Relaxed structures: SrCa2LaIr

In SrCa2LaIr, one Ir atom in 6 was replaced by Fe, Rh or Pt. All runs used one cell of 30 atoms, in which the atoms and the lattice relaxed.

SrCa2LaIr (P2/m), relaxed in r2SCAN:
{"group": "P2/m", "cell": {"a": 5.518, "b": 5.791, "c": 5.795, "beta": 90.14}, "sites": [["Ca", "1e", 0.5, 0.5, 0], ["Ca", "1g", 0.5, 0, 0.5], ["Ir", "1h", 0.5, 0.5, 0.5], ["La", "1f", 0, 0.5, 0.5], ["Sr", "1a", 0, 0, 0]]}

SrCa2LaIr (P2/m), relaxed in PBEsol:
{"group": "P2/m", "cell": {"a": 5.466, "b": 5.704, "c": 5.709, "beta": 90.15}, "sites": [["Ca", "1e", 0.5, 0.5, 0], ["Ca", "1g", 0.5, 0, 0.5], ["Ir", "1h", 0.5, 0.5, 0.5], ["La", "1f", 0, 0.5, 0.5], ["Sr", "1a", 0, 0, 0]]}

Fe substituting for Ir in SrCa2LaIr (P2/m), 1 in 6, spin-polarized, relaxed in r2SCAN:
{"group": "C2/m", "cell": {"a": 16.056, "b": 11.652, "c": 12.469, "beta": 105.7}, "sites": [["Ca", "2a", 0, 0, 0], ["Ca", "2b", 0, 0.5, 0], ["Ca", "4h", 0, 0.2447, 0.5], ["Ca", "4i", 0.1662, 0, 0.6667], ["Ca", "4i", 0.1712, 0.5, 0.6702], ["Ca", "8j", 0.1661, 0.2496, 0.1651], ["Fe", "2d", 0, 0.5, 0.5], ["Ir", "2c", 0, 0, 0.5], ["Ir", "4i", 0.1658, 0, 0.1655], ["Ir", "4i", 0.1664, 0.5, 0.1676], ["La", "4i", 0.0825, 0, 0.3324], ["La", "4i", 0.0867, 0.5, 0.328], ["La", "4i", 0.2483, 0, 0.9999], ["Sr", "4f", 0.25, 0.25, 0.5], ["Sr", "8j", 0.0832, 0.2525, 0.8311]]}

Fe substituting for Ir in SrCa2LaIr (P2/m), 1 in 6, spin-polarized, relaxed in PBEsol:
{"group": "C2/m", "cell": {"a": 15.78, "b": 11.43, "c": 12.251, "beta": 105.73}, "sites": [["Ca", "2a", 0, 0, 0], ["Ca", "2b", 0, 0.5, 0], ["Ca", "4h", 0, 0.2471, 0.5], ["Ca", "4i", 0.168, 0, 0.6658], ["Ca", "4i", 0.1694, 0.5, 0.6689], ["Ca", "8j", 0.1652, 0.2504, 0.1662], ["Fe", "2d", 0, 0.5, 0.5], ["Ir", "2c", 0, 0, 0.5], ["Ir", "4i", 0.1644, 0.5, 0.1703], ["Ir", "4i", 0.1667, 0, 0.1647], ["La", "4i", 0.0802, 0.5, 0.3403], ["La", "4i", 0.0823, 0, 0.3312], ["La", "4i", 0.25, 0, 0.9959], ["Sr", "4f", 0.25, 0.25, 0.5], ["Sr", "8j", 0.0836, 0.2525, 0.831]]}

Rh substituting for Ir in SrCa2LaIr (P2/m), 1 in 6, relaxed in r2SCAN:
{"group": "C2/m", "cell": {"a": 16.022, "b": 11.596, "c": 12.437, "beta": 105.79}, "sites": [["Ca", "2a", 0, 0, 0], ["Ca", "2b", 0, 0.5, 0], ["Ca", "4h", 0, 0.249, 0.5], ["Ca", "4i", 0.1669, 0, 0.6662], ["Ca", "4i", 0.1677, 0.5, 0.6673], ["Ca", "8j", 0.1661, 0.25, 0.1666], ["Ir", "2c", 0, 0, 0.5], ["Ir", "4i", 0.1659, 0.5, 0.1681], ["Ir", "4i", 0.1665, 0, 0.1663], ["La", "4i", 0.083, 0, 0.3329], ["La", "4i", 0.0837, 0.5, 0.333], ["La", "4i", 0.2495, 0, 0.9994], ["Rh", "2d", 0, 0.5, 0.5], ["Sr", "4f", 0.25, 0.25, 0.5], ["Sr", "8j", 0.0838, 0.2509, 0.8325]]}

Rh substituting for Ir in SrCa2LaIr (P2/m), 1 in 6, relaxed in PBEsol:
{"group": "C2/m", "cell": {"a": 15.82, "b": 11.416, "c": 12.305, "beta": 106.1}, "sites": [["Ca", "2a", 0, 0, 0], ["Ca", "2b", 0, 0.5, 0], ["Ca", "4h", 0, 0.2491, 0.5], ["Ca", "4i", 0.167, 0, 0.6663], ["Ca", "4i", 0.1676, 0.5, 0.6672], ["Ca", "8j", 0.1662, 0.25, 0.1665], ["Ir", "2c", 0, 0, 0.5], ["Ir", "4i", 0.1658, 0.5, 0.1682], ["Ir", "4i", 0.1666, 0, 0.1664], ["La", "4i", 0.083, 0, 0.3329], ["La", "4i", 0.0836, 0.5, 0.3335], ["La", "4i", 0.2495, 0, 0.9992], ["Rh", "2d", 0, 0.5, 0.5], ["Sr", "4f", 0.25, 0.25, 0.5], ["Sr", "8j", 0.0837, 0.2509, 0.8325]]}

Pt substituting for Ir in SrCa2LaIr (P2/m), 1 in 6, relaxed in r2SCAN:
{"group": "C2/m", "cell": {"a": 16.057, "b": 11.608, "c": 12.49, "beta": 106.06}, "sites": [["Ca", "2a", 0, 0, 0], ["Ca", "2b", 0, 0.5, 0], ["Ca", "4h", 0, 0.2481, 0.5], ["Ca", "4i", 0.166, 0, 0.667], ["Ca", "4i", 0.1678, 0.5, 0.6682], ["Ca", "8j", 0.1676, 0.2497, 0.1668], ["Ir", "2c", 0, 0, 0.5], ["Ir", "4i", 0.1662, 0, 0.1668], ["Ir", "4i", 0.167, 0.5, 0.1664], ["La", "4i", 0.084, 0, 0.3343], ["La", "4i", 0.0864, 0.5, 0.3274], ["La", "4i", 0.2497, 0, 0.0022], ["Pt", "2d", 0, 0.5, 0.5], ["Sr", "4f", 0.25, 0.25, 0.5], ["Sr", "8j", 0.0828, 0.249, 0.8346]]}

Pt substituting for Ir in SrCa2LaIr (P2/m), 1 in 6, relaxed in PBEsol:
{"group": "C2/m", "cell": {"a": 15.855, "b": 11.428, "c": 12.356, "beta": 106.34}, "sites": [["Ca", "2a", 0, 0, 0], ["Ca", "2b", 0, 0.5, 0], ["Ca", "4h", 0, 0.248, 0.5], ["Ca", "4i", 0.166, 0, 0.6671], ["Ca", "4i", 0.1679, 0.5, 0.6683], ["Ca", "8j", 0.1675, 0.2497, 0.1669], ["Ir", "2c", 0, 0, 0.5], ["Ir", "4i", 0.1662, 0, 0.1669], ["Ir", "4i", 0.167, 0.5, 0.1662], ["La", "4i", 0.0837, 0, 0.3338], ["La", "4i", 0.086, 0.5, 0.3283], ["La", "4i", 0.2497, 0, 0.0016], ["Pt", "2d", 0, 0.5, 0.5], ["Sr", "4f", 0.25, 0.25, 0.5], ["Sr", "8j", 0.0829, 0.2495, 0.8345]]}
